Relaxed structures: TaRhNi

In TaRhNi, every Ta atom was replaced by Nb or Mo. Each began in the structure of TaRhNi, and the atoms and the lattice relaxed within its symmetry.

TaRhNi (P63/mmc), relaxed in PBEsol (our DFT code):
{"group": "P6_3/mmc", "cell": {"a": 4.233, "c": 5.28}, "sites": [["Ni", "2d", "1/3", "2/3", 0.75], ["Rh", "2a", 0, 0, 0], ["Ta", "2c", "1/3", "2/3", 0.25]]}

NbRhNi (P63/mmc), relaxed in LDA (GPAW):
{"group": "P6_3/mmc", "cell": {"a": 4.195, "c": 5.255}, "sites": [["Nb", "2c", "1/3", "2/3", 0.25], ["Ni", "2d", "1/3", "2/3", 0.75], ["Rh", "2a", 0, 0, 0]]}

NbRhNi (P63/mmc), relaxed in r2SCAN (VASP):
{"group": "P6_3/mmc", "cell": {"a": 4.249, "c": 5.325}, "sites": [["Nb", "2c", "1/3", "2/3", 0.25], ["Ni", "2d", "1/3", "2/3", 0.75], ["Rh", "2a", 0, 0, 0]]}

NbRhNi (P63/mmc), relaxed in HSE06 (our DFT code):
{"group": "P6_3/mmc", "cell": {"a": 4.221, "c": 5.32}, "sites": [["Nb", "2c", "1/3", "2/3", 0.25], ["Ni", "2d", "1/3", "2/3", 0.75], ["Rh", "2a", 0, 0, 0]]}

MoRhNi (P63/mmc), spin-polarized, unstable to distortion according to a learned potential, relaxed in LDA (GPAW) (doubtful):
{"group": "P6_3/mmc", "cell": {"a": 4.142, "c": 5.191}, "sites": [["Mo", "2c", "1/3", "2/3", 0.25], ["Ni", "2d", "1/3", "2/3", 0.75], ["Rh", "2a", 0, 0, 0]]}

MoRhNi (P63/mmc), spin-polarized, unstable to distortion according to a learned potential, relaxed in r2SCAN (VASP) (doubtful):
{"group": "P6_3/mmc", "cell": {"a": 4.199, "c": 5.255}, "sites": [["Mo", "2c", "1/3", "2/3", 0.25], ["Ni", "2d", "1/3", "2/3", 0.75], ["Rh", "2a", 0, 0, 0]]}

MoRhNi (P63/mmc), spin-polarized, unstable to distortion according to a learned potential, relaxed in HSE06 (our DFT code) (doubtful):
{"group": "P6_3/mmc", "cell": {"a": 4.187, "c": 5.221}, "sites": [["Mo", "2c", "1/3", "2/3", 0.25], ["Ni", "2d", "1/3", "2/3", 0.75], ["Rh", "2a", 0, 0, 0]]}

MoRhNi (P63/mmc), held on the lattice of TaRhNi, spin-polarized, relaxed in PBEsol (our DFT code):
{"group": "P6_3/mmc", "cell": {"a": 4.233, "c": 5.28}, "sites": [["Mo", "2c", "1/3", "2/3", 0.25], ["Ni", "2d", "1/3", "2/3", 0.75], ["Rh", "2a", 0, 0, 0]]}

MoRhNi (P63/mmc), held on the lattice of TaRhNi, spin-polarized, relaxed in LDA (GPAW) (doubtful):
{"group": "P6_3/mmc", "cell": {"a": 4.201, "c": 5.244}, "sites": [["Mo", "2c", "1/3", "2/3", 0.25], ["Ni", "2d", "1/3", "2/3", 0.75], ["Rh", "2a", 0, 0, 0]]}

MoRhNi (P63/mmc), held on the lattice of TaRhNi, spin-polarized, relaxed in r2SCAN (VASP) (doubtful):
{"group": "P6_3/mmc", "cell": {"a": 4.252, "c": 5.31}, "sites": [["Mo", "2c", "1/3", "2/3", 0.25], ["Ni", "2d", "1/3", "2/3", 0.75], ["Rh", "2a", 0, 0, 0]]}

MoRhNi (P63/mmc), held on the lattice of TaRhNi, spin-polarized, relaxed in HSE06 (our DFT code) (doubtful):
{"group": "P6_3/mmc", "cell": {"a": 4.228, "c": 5.311}, "sites": [["Mo", "2c", "1/3", "2/3", 0.25], ["Ni", "2d", "1/3", "2/3", 0.75], ["Rh", "2a", 0, 0, 0]]}
